Computed properties of Be4SO7 (F-43m)

This crystal was modelled from Be4TeO7 (F-43m) by replacing Te by S.

How was it computed?
We optimised the atoms and lattice with plane-wave r2SCAN in VASP, keeping the symmetry. We then ran G0W0@HSE06 (VASP) on the result.

Computing times, on virtual CPUs of a shared AMD EPYC server
Method | k-points | One run
r2SCAN (VASP) | 6×6×6 | not given
r2SCAN+D3(BJ) (GPAW) | 6×6×6 | 5 min on 2 CPUs
B1WC (VASP) | 3×3×3 | not given
HSE06 (VASP) | 3×3×3 | not given
G0W0@HSE06 (VASP) | 3×3×3 | not given
QSGW (VASP) | 2×2×2 | not given
G0W0+BSE (VASP) | 8×8×8 | not given
One run is the wall time to compute the 12-atom cell from scratch, at fixed geometry with those k-points, plus any analysis of its bands, orbitals and charges, which differs between methods. The time of a method with +BSE in its name includes its semilocal bands and screening, but not the run whose gap it borrows.

The G0W0@HSE06 gap is rough, as its basis and k-mesh aren't fully converged. The formation energy's elemental references include the S8 molecule. For the thermal conductivity, force constants were fitted to randomly displaced supercells, with k-meshes of their own, for the phonons' Boltzmann equation with three-phonon, four-phonon and isotope scattering. The crystal is perfect, ordered and at its 0 K volume, and conduction and scattering by electrons are left out. With r2SCAN or PBEsol, half of about 90 measured crystals came within a fifth and nine in ten within a factor of 2, not counting the softest and most anharmonic, for which no value is given. Heat that tunnels between modes is added, by Wigner's formula. Where no program gave Born charges under r2SCAN, PBEsol's were used, which in eleven tests changed a value by up to 4%. A learned potential lacks long-range dipole forces, and is typically 10 to 25% from DFT.

What does the calculation predict?
Property | r2SCAN | G0W0@HSE06
Band gap (eV) | 1.37 | 4.06
Formation energy (eV/atom) | −2.136 | n/a
Volume per atom (Å³) | 7.85 | n/a
Mean lattice thermal conductivity at 300 K (W/(m K)) | 45.5 | n/a

In r2SCAN the gap is direct; the valence edge is mainly O p. In Quantum ESPRESSO, PBEsol gives a band gap of 0.78 eV (while in VASP it gives 0.67 eV). QSGW tends to overestimate gaps. The self-consistent QSGW in the program VASP gives a band gap of 4.54 eV. Excitons were added by the Bethe-Salpeter equation (G0W0+BSE, in VASP), on r2SCAN bands moved rigidly to the gap of G0W0@HSE06. In tests, such excitons' binding energies lay 10 to 90% above those of published calculations. The ions are held still. In a polar crystal their screening weakens the real binding, at times severalfold if it is well under 1 eV. The equation's k-mesh and limited bands can put its refractive index 5% off, or 10% near the absorption edge. Too narrow a borrowed gap puts the excitons too low by as much, and an index too high. In G0W0+BSE, the lowest direct exciton's binding energy is 0.54 eV and the mean refractive index at 589 nm is 1.72. The binding energy counts from the smallest direct gap, and that exciton is dark or weak.

What is known of its stability?
At 0 K, r2SCAN finds no imaginary vibration at the zone centre.

Where are the atoms?
data_Be4SO7
_symmetry_space_group_name_H-M 'F-43m'
_symmetry_Int_Tables_number 216
_cell_length_a 7.222
_cell_length_b 7.222
_cell_length_c 7.222
_cell_angle_alpha 90
_cell_angle_beta 90
_cell_angle_gamma 90
loop_
_atom_site_label
_atom_site_fract_x
_atom_site_fract_y
_atom_site_fract_z
Be1 0.1289 0.1289 0.3711
O1 0.25 0.25 0.25
O2 0 0 0.2352
S1 0 0 0